Relaxed structures: Mg6AgAl

Films of Mg6AgAl with (100) faces were cut to different thicknesses. Each has the bulk's composition, and bare surfaces. Indices refer to the conventional cell of the ordered crystal (I4/mmm). On the tetragonal axes of the simpler crystal in which Al and Ag aren't told apart, (100) is of the type {110}. The in-plane lattice was held at the bulk's, and all atoms relaxed.

Mg6AgAl (I4/mmm), relaxed in PBEsol:
{"group": "I4/mmm", "cell": {"a": 4.469, "c": 16.436}, "sites": [["Ag", "2a", 0, 0, 0], ["Al", "2b", 0, 0, 0.5], ["Mg", "4e", 0, 0, 0.2508], ["Mg", "8g", 0, 0.5, 0.1122]]}

The (100) surface of Mg6AgAl (I4/mmm), 4.5 Å film, relaxed in r2SCAN:
16
Lattice="16.457 0 0 0 4.4798 0 0 0 15.2343" pbc="T T F"
Mg 1.982 0 6.2
Mg 14.475 0 6.2
Al 0 2.24 6.199
Mg 4.25 2.24 6.56
Mg 12.207 2.24 6.56
Mg 6.502 0 6.7
Mg 9.955 0 6.7
Ag 8.228 2.24 7.135
Ag 0 0 8.099
Mg 1.726 2.24 8.534
Mg 14.731 2.24 8.534
Mg 3.979 0 8.674
Mg 12.478 0 8.674
Al 8.228 0 9.036
Mg 6.247 2.24 9.035
Mg 10.21 2.24 9.035

The (100) surface of Mg6AgAl (I4/mmm), 4.5 Å film, relaxed in PBEsol:
16
Lattice="16.4364 0 0 0 4.4686 0 0 0 15.2343" pbc="T T F"
Mg 2.02 0 6.133
Mg 14.416 0 6.133
Al 0 2.234 6.133
Mg 4.259 2.234 6.55
Mg 12.178 2.234 6.55
Mg 6.508 0 6.734
Mg 9.929 0 6.734
Ag 8.218 2.234 7.238
Ag 0 0 7.997
Mg 1.711 2.234 8.5
Mg 14.726 2.234 8.5
Mg 3.959 0 8.685
Mg 12.477 0 8.685
Al 8.218 0 9.101
Mg 6.198 2.234 9.101
Mg 10.238 2.234 9.101

The (100) surface of Mg6AgAl (I4/mmm), 6.7 Å film, relaxed in r2SCAN:
24
Lattice="16.457 0 0 0 4.4798 0 0 0 17.4686" pbc="T T F"
Mg 6.592 0 6.267
Mg 9.865 0 6.267
Mg 4.401 2.24 6.417
Mg 12.056 2.24 6.417
Ag 8.228 2.24 6.588
Mg 2.024 0 6.698
Mg 14.433 0 6.698
Al 0 2.24 7.165
Ag 0 0 8.734
Mg 4.494 0 8.734
Al 8.228 0 8.734
Mg 11.963 0 8.734
Mg 2.396 2.24 8.734
Mg 6.483 2.24 8.734
Mg 9.974 2.24 8.734
Mg 14.061 2.24 8.734
Al 0 2.24 10.304
Mg 2.024 0 10.771
Mg 14.433 0 10.771
Ag 8.228 2.24 10.881
Mg 4.401 2.24 11.051
Mg 12.056 2.24 11.051
Mg 6.592 0 11.202
Mg 9.865 0 11.202

The (100) surface of Mg6AgAl (I4/mmm), 6.7 Å film, relaxed in PBEsol:
24
Lattice="16.4364 0 0 0 4.4686 0 0 0 17.4686" pbc="T T F"
Mg 6.583 0 6.256
Mg 9.854 0 6.256
Mg 4.383 2.234 6.4
Mg 12.054 2.234 6.4
Ag 8.218 2.234 6.622
Mg 2.017 0 6.68
Mg 14.419 0 6.68
Al 0 2.234 7.17
Ag 0 0 8.734
Mg 4.477 0 8.734
Al 8.218 0 8.734
Mg 11.96 0 8.734
Mg 2.398 2.234 8.734
Mg 6.448 2.234 8.734
Mg 9.988 2.234 8.734
Mg 14.039 2.234 8.734
Al 0 2.234 10.299
Mg 2.017 0 10.789
Mg 14.419 0 10.789
Ag 8.218 2.234 10.847
Mg 4.383 2.234 11.068
Mg 12.054 2.234 11.068
Mg 6.583 0 11.213
Mg 9.854 0 11.213

The (100) surface of Mg6AgAl (I4/mmm), 8.9 Å film, relaxed in r2SCAN:
32
Lattice="16.457 0 0 0 4.4798 0 0 0 19.703" pbc="T T F"
Mg 6.51 0 6.449
Mg 9.947 0 6.449
Mg 1.787 0 6.454
Mg 14.67 0 6.454
Al 0 2.24 6.478
Mg 4.139 2.24 6.495
Mg 12.318 2.24 6.495
Ag 8.228 2.24 6.809
Mg 4.138 0 8.697
Mg 12.319 0 8.697
Mg 1.878 2.24 8.695
Mg 14.579 2.24 8.695
Ag 0 0 8.77
Al 8.228 0 8.811
Mg 6.317 2.24 8.793
Mg 10.14 2.24 8.793
Mg 1.912 0 10.91
Mg 14.545 0 10.91
Al 0 2.24 10.892
Ag 8.228 2.24 10.933
Mg 6.351 0 11.008
Mg 10.106 0 11.008
Mg 4.09 2.24 11.006
Mg 12.367 2.24 11.006
Ag 0 0 12.894
Mg 4.089 0 13.208
Al 8.228 0 13.225
Mg 12.368 0 13.208
Mg 6.441 2.24 13.249
Mg 10.016 2.24 13.249
Mg 1.718 2.24 13.254
Mg 14.739 2.24 13.254

The (100) surface of Mg6AgAl (I4/mmm), 8.9 Å film, relaxed in PBEsol:
32
Lattice="16.4364 0 0 0 4.4686 0 0 0 19.703" pbc="T T F"
Mg 6.521 0 6.432
Mg 9.915 0 6.432
Mg 1.799 0 6.453
Mg 14.638 0 6.453
Al 0 2.234 6.536
Mg 4.147 2.234 6.477
Mg 12.289 2.234 6.477
Ag 8.218 2.234 6.834
Mg 4.148 0 8.691
Mg 12.288 0 8.691
Mg 1.893 2.234 8.706
Mg 14.543 2.234 8.706
Ag 0 0 8.757
Al 8.218 0 8.818
Mg 6.307 2.234 8.801
Mg 10.13 2.234 8.801
Mg 1.911 0 10.902
Mg 14.525 0 10.902
Al 0 2.234 10.885
Ag 8.218 2.234 10.946
Mg 6.325 0 10.997
Mg 10.111 0 10.997
Mg 4.07 2.234 11.012
Mg 12.367 2.234 11.012
Ag 0 0 12.869
Mg 4.071 0 13.226
Al 8.218 0 13.167
Mg 12.365 0 13.226
Mg 6.42 2.234 13.25
Mg 10.017 2.234 13.25
Mg 1.697 2.234 13.271
Mg 14.739 2.234 13.271

The (100) surface of Mg6AgAl (I4/mmm), 11.2 Å film, relaxed in r2SCAN:
40
Lattice="16.457 0 0 0 4.4798 0 0 0 21.9373" pbc="T T F"
Al 0 2.24 6.242
Mg 1.718 0 6.324
Mg 14.739 0 6.324
Mg 4.041 2.24 6.514
Mg 12.416 2.24 6.514
Mg 6.455 0 6.719
Mg 10.002 0 6.719
Ag 8.228 2.24 7.145
Mg 1.708 2.24 8.607
Mg 14.749 2.24 8.607
Ag 0 0 8.7
Mg 3.913 0 8.679
Mg 12.544 0 8.679
Mg 6.144 2.24 8.921
Mg 10.313 2.24 8.921
Al 8.228 0 9.084
Mg 1.731 0 10.969
Mg 6.042 0 10.969
Mg 10.415 0 10.969
Mg 14.726 0 10.969
Al 0 2.24 10.969
Mg 3.818 2.24 10.969
Ag 8.228 2.24 10.969
Mg 12.638 2.24 10.969
Al 8.228 0 12.853
Mg 6.144 2.24 13.017
Mg 10.313 2.24 13.017
Ag 0 0 13.237
Mg 3.913 0 13.258
Mg 12.544 0 13.258
Mg 1.708 2.24 13.33
Mg 14.749 2.24 13.33
Ag 8.228 2.24 14.792
Mg 6.455 0 15.218
Mg 10.002 0 15.218
Mg 4.041 2.24 15.423
Mg 12.416 2.24 15.423
Mg 1.718 0 15.613
Mg 14.739 0 15.613
Al 0 2.24 15.695

The (100) surface of Mg6AgAl (I4/mmm), 11.2 Å film, relaxed in PBEsol:
40
Lattice="16.4364 0 0 0 4.4686 0 0 0 21.9373" pbc="T T F"
Mg 1.736 0 6.32
Mg 14.7 0 6.32
Al 0 2.234 6.259
Mg 4.039 2.234 6.502
Mg 12.397 2.234 6.502
Mg 6.456 0 6.706
Mg 9.98 0 6.706
Ag 8.218 2.234 7.163
Mg 1.714 2.234 8.616
Mg 14.723 2.234 8.616
Ag 0 0 8.702
Mg 3.922 0 8.68
Mg 12.514 0 8.68
Mg 6.137 2.234 8.921
Mg 10.299 2.234 8.921
Al 8.218 0 9.092
Mg 1.737 0 10.969
Mg 6.036 0 10.969
Mg 10.401 0 10.969
Mg 14.7 0 10.969
Al 0 2.234 10.969
Mg 3.818 2.234 10.969
Ag 8.218 2.234 10.969
Mg 12.618 2.234 10.969
Al 8.218 0 12.846
Mg 6.137 2.234 13.016
Mg 10.299 2.234 13.016
Ag 0 0 13.235
Mg 3.922 0 13.257
Mg 12.514 0 13.257
Mg 1.714 2.234 13.321
Mg 14.723 2.234 13.321
Ag 8.218 2.234 14.774
Mg 6.456 0 15.231
Mg 9.98 0 15.231
Mg 4.039 2.234 15.435
Mg 12.397 2.234 15.435
Mg 1.736 0 15.618
Mg 14.7 0 15.618
Al 0 2.234 15.678
